Relaxed structures: ZrHf2S4Se2

Biaxial strain was applied to ZrHf2S4Se2 in the (0001) plane. Positive strain is tensile. The atoms and the rest of the lattice relaxed, so that the only stress is the imposed one.

ZrHf2S4Se2 (P3m1), -1% biaxial strain in the (0001) plane, relaxed in PBE+D3(BJ) (GPAW):
{"group": "P3m1", "cell": {"a": 3.615, "c": 17.616}, "sites": [["Hf", "1a", 0, 0, 0.3421], ["Hf", "1a", 0, 0, 0.667], ["S", "1b", "1/3", "2/3", 0.4232], ["S", "1b", "1/3", "2/3", 0.7495], ["S", "1c", "2/3", "1/3", 0.5845], ["S", "1c", "2/3", "1/3", 0.9091], ["Se", "1b", "1/3", "2/3", 0.0857], ["Se", "1c", "2/3", "1/3", 0.2482], ["Zr", "1a", 0, 0, 0.9907]]}

ZrHf2S4Se2 (P3m1), -0.5% biaxial strain in the (0001) plane, relaxed in PBE+D3(BJ) (GPAW):
{"group": "P3m1", "cell": {"a": 3.633, "c": 17.583}, "sites": [["Hf", "1a", 0, 0, 0.3421], ["Hf", "1a", 0, 0, 0.667], ["S", "1b", "1/3", "2/3", 0.4229], ["S", "1b", "1/3", "2/3", 0.7492], ["S", "1c", "2/3", "1/3", 0.5848], ["S", "1c", "2/3", "1/3", 0.9094], ["Se", "1b", "1/3", "2/3", 0.0854], ["Se", "1c", "2/3", "1/3", 0.2485], ["Zr", "1a", 0, 0, 0.9907]]}

ZrHf2S4Se2 (P3m1), +0.5% biaxial strain in the (0001) plane, relaxed in PBE+D3(BJ) (GPAW):
{"group": "P3m1", "cell": {"a": 3.669, "c": 17.512}, "sites": [["Hf", "1a", 0, 0, 0.3422], ["Hf", "1a", 0, 0, 0.667], ["S", "1b", "1/3", "2/3", 0.4223], ["S", "1b", "1/3", "2/3", 0.7486], ["S", "1c", "2/3", "1/3", 0.5854], ["S", "1c", "2/3", "1/3", 0.91], ["Se", "1b", "1/3", "2/3", 0.0849], ["Se", "1c", "2/3", "1/3", 0.249], ["Zr", "1a", 0, 0, 0.9906]]}

ZrHf2S4Se2 (P3m1), +1% biaxial strain in the (0001) plane, relaxed in PBE+D3(BJ) (GPAW):
{"group": "P3m1", "cell": {"a": 3.688, "c": 17.475}, "sites": [["Hf", "1a", 0, 0, 0.3423], ["Hf", "1a", 0, 0, 0.667], ["S", "1b", "1/3", "2/3", 0.422], ["S", "1b", "1/3", "2/3", 0.7482], ["S", "1c", "2/3", "1/3", 0.5857], ["S", "1c", "2/3", "1/3", 0.9103], ["Se", "1b", "1/3", "2/3", 0.0846], ["Se", "1c", "2/3", "1/3", 0.2493], ["Zr", "1a", 0, 0, 0.9905]]}

ZrHf2S4Se2 (P3m1), +1% biaxial strain in the (0001) plane, other dimensions held, relaxed in PBE+D3(BJ) (GPAW):
{"group": "P3m1", "cell": {"a": 3.688, "c": 17.548}, "sites": [["Hf", "1a", 0, 0, 0.3422], ["Hf", "1a", 0, 0, 0.667], ["S", "1b", "1/3", "2/3", 0.4216], ["S", "1b", "1/3", "2/3", 0.748], ["S", "1c", "2/3", "1/3", 0.586], ["S", "1c", "2/3", "1/3", 0.9107], ["Se", "1b", "1/3", "2/3", 0.0843], ["Se", "1c", "2/3", "1/3", 0.2496], ["Zr", "1a", 0, 0, 0.9906]]}
